Relaxed structures: Pd3TeSe5

In Pd3TeSe5, every Te atom was replaced by Ge or W. Each began in the structure of Pd3TeSe5, and the atoms and the lattice relaxed within its symmetry.

Pd3TeSe5 (R3), relaxed in r2SCAN (VASP):
{"group": "R3", "cell": {"a": 6.601, "c": 15.173}, "sites": [["Pd", "9b", 0.0011, 0.6611, 0.999], ["Se", "3a", 0, 0, 0.418], ["Se", "3a", 0, 0, 0.7498], ["Se", "9b", 0.0065, 0.3394, 0.5808], ["Te", "3a", 0, 0, 0.0929]]}

Pd3TeSe5 (R3), relaxed in r2SCAN-L (VASP):
{"group": "R3", "cell": {"a": 6.628, "c": 15.343}, "sites": [["Pd", "9b", 0.0011, 0.6613, 0.999], ["Se", "3a", 0, 0, 0.4181], ["Se", "3a", 0, 0, 0.75], ["Se", "9b", 0.0067, 0.3391, 0.5808], ["Te", "3a", 0, 0, 0.0925]]}

Pd3GeSe5 (R3), relaxed in PBEsol (VASP):
{"group": "R3", "cell": {"a": 6.513, "c": 13.969}, "sites": [["Ge", "3a", 0, 0, 0.0911], ["Pd", "9b", 0.0006, 0.6668, 0.0011], ["Se", "3a", 0, 0, 0.423], ["Se", "3a", 0, 0, 0.759], ["Se", "9b", 0.0032, 0.3222, 0.9079]]}

Pd3GeSe5 (R3), relaxed in r2SCAN-L (VASP):
{"group": "R3", "cell": {"a": 6.622, "c": 14.625}, "sites": [["Ge", "3a", 0, 0, 0.0828], ["Pd", "9b", 0.001, 0.6688, 0.3347], ["Se", "3a", 0, 0, 0.4205], ["Se", "3a", 0, 0, 0.7562], ["Se", "9b", 0.0015, 0.3177, 0.9121]]}

Pd3WSe5 (R3), relaxed in r2SCAN-L (VASP):
{"group": "R3", "cell": {"a": 6.685, "c": 13.686}, "sites": [["Pd", "9b", 0.0076, 0.7513, 0.0146], ["Se", "3a", 0, 0, 0.3821], ["Se", "3a", 0, 0, 0.7349], ["Se", "9b", 0.0309, 0.3498, 0.5489], ["W", "3a", 0, 0, 0.1924]]}
